Tetragonal LiGaBr4 from first principles

This crystal was built from LiGaI4 (I-4) by replacing I by Br.

Method
PBEsol: plane-wave DFT (GPAW), gave the structure
HSE06: hybrid DFT (VASP), relaxed for itself
PET-MAD-S 1.6+D3(BJ): machine-learned potential, relaxed for itself

Computing times, on virtual CPUs of a shared Intel Xeon server
Method | k-points | One run
PBEsol (GPAW) | 5×5×5 | 61 s on 2 CPUs
r2SCAN (GPAW) | 5×5×5 | 1.9 min on 2 CPUs
TASK (GPAW) | 5×5×5 | 70 s on 2 CPUs
DD-r2SCANH (VASP) | 3×3×3 | not given
HSE06 (VASP) | 3×3×3 | not given
PET-MAD-S 1.6+D3(BJ) | n/a | under 1 s on 1 CPU
One run is the wall time to compute the 6-atom cell from scratch, at fixed geometry with those k-points, plus any analysis of its bands, orbitals and charges, which differs between methods. One run of DD-r2SCANH (VASP) leaves out the run for its permittivity. Semilocal runs correct the energies, forces and stresses of HSE06 (VASP) for a coarse k-mesh, and a single run's time leaves them out.

The formation energy's elemental references include the Br2 molecule. The HSE06 k-mesh is coarse, which can put its gap about 0.05 eV off.

Structure
The crystal is tetragonal (I-4). Its primitive cell in POSCAR format:
LiGaBr4
1.0
-3.0568 3.0568 5.1121
3.0568 -3.0568 5.1121
3.0568 3.0568 -5.1121
Li Ga Br
1 1 4
Direct
0 0 0
0.25 0.75 0.5
0.1602 0.646 0.0476
0.354 0.4016 0.5141
0.5984 0.1126 0.9524
0.8874 0.8398 0.4859

Properties
Property | Method and value
Band gap (eV) | PBEsol gives 3.55, HSE06 gives 5.15
Formation energy (eV/atom) | PBEsol gives −1.223, HSE06 gives −1.285, PET-MAD-S 1.6+D3(BJ) gives −1.425
Volume per atom (Å³) | PBEsol gives 31.85, HSE06 gives 34.54, PET-MAD-S 1.6+D3(BJ) gives 29.92
Bulk modulus (GPa) | PBEsol gives 6, PET-MAD-S 1.6+D3(BJ) gives 10
Harmonic-mean electron mass (m_e) | PBEsol gives 0.583, HSE06 gives 0.606
Harmonic-mean hole mass (m_e) | PBEsol gives 1.90

In PBEsol the valence edge is mainly Br p; the conduction edge is mainly Br p and Ga s. Local-orbital PBEsol in the program SIESTA disagrees on the harmonic-mean hole mass, giving 0.95 m_e. The hybrid DD-r2SCANH in the program VASP disagrees on the band gap, giving 6.47 eV.

Stability
At 0 K, PBEsol finds no imaginary vibration at the zone centre.